InAl2Ga2N3As2 (Cm)

InAl2Ga2N3As2 was derived from InAl4P3As2 (Imm2; itself made from AlP by substitution) by replacing 50% of the Al by Ga in an ordered pattern, then replacing P by N.

How was it computed?
VASP relaxed the cell in r2SCAN, with PBE PAW potentials (N, Al, Ga_d, As, In_d), a 520 eV cutoff, Gaussian smearing of 0.1 eV. A copy was also relaxed with PBEsol (VASP) and the machine-learned potential SevenNet-l3i5.

Computing times, on virtual CPUs of a shared Intel Xeon server
Method | k-points | One run
r2SCAN (VASP) | 8×8×8 | 2.6 min on 16 CPUs
PBEsol (VASP) | 8×8×8 | 3.2 min on 6 CPUs
OFR2 (VASP) | 8×8×8 | 8 min on 4 CPUs
HSE06 (VASP) | 4×4×4 | 31 min on 16 CPUs
SevenNet-l3i5 | n/a | under 1 s on 1 CPU
One run is the wall time to compute the 10-atom cell from scratch, at fixed geometry with those k-points, plus any analysis of its bands, orbitals and charges, which differs between methods.

The density of states is a broadened average over interpolated bands, and can be 20% or more from the value at the Fermi level itself.

Where are the atoms?
data_InAl2Ga2N3As2
_symmetry_space_group_name_H-M 'Cm'
_symmetry_Int_Tables_number 8
_cell_length_a 18.653
_cell_length_b 3.534
_cell_length_c 4.986
_cell_angle_alpha 90
_cell_angle_beta 105.15
_cell_angle_gamma 90
loop_
_atom_site_label
_atom_site_fract_x
_atom_site_fract_y
_atom_site_fract_z
Ga1 0.5868 0 0.6212
Al1 0.1809 0 0.1082
Ga2 0.8174 0 0.7522
Al2 0.4153 0 0.4579
N1 0.0905 0 0.8357
N2 0.9112 0 0.6393
N3 0.4979 0 0.3054
As1 0.6937 0 0.4324
As2 0.3074 0 0.0549
In1 0.999 0 0.0429

What is known of its stability?
At 0 K, SevenNet-l3i5 finds no imaginary vibration in a supercell of 80 atoms.

What does the calculation predict?
Property | r2SCAN | PBEsol | SevenNet-l3i5
Formation energy (eV/atom) | −0.526 | −0.417 | −0.337
Volume per atom (Å³) | 15.86 | 15.79 | 16.28
Bulk modulus (GPa) | n/a | n/a | 88
Density of states at E_F (states/eV per atom) | 0.04 | 0.05 | n/a

It has no band gap in r2SCAN.